Relaxed structures: PbSO3

Films of PbSO3 with (010) faces were cut to different thicknesses. Each has the bulk's composition, and bare surfaces. The in-plane lattice was held at the bulk's, and all atoms relaxed.

The (010) surface of PbSO3 (P21/m), 8.0 Å film, relaxed in r2SCAN (VASP):
15
Lattice="6.3494 -0.0019 0 -1.2348 4.3335 0 0 0 20.7401" pbc="T T F"
O 2.224 0.414 6.58
S 1.12 0.332 7.601
Pb 3.995 1.518 7.867
O -0.249 3.214 8.025
O 1.824 0.993 8.871
O 3.247 3.62 9.151
O 5.041 1.281 10.37
Pb 0.832 2.87 10.37
S 4.063 4.094 10.37
O 3.247 3.62 11.589
O 1.824 0.993 11.869
O -0.249 3.214 12.715
Pb 3.995 1.518 12.873
S 1.12 0.332 13.139
O 2.224 0.414 14.161
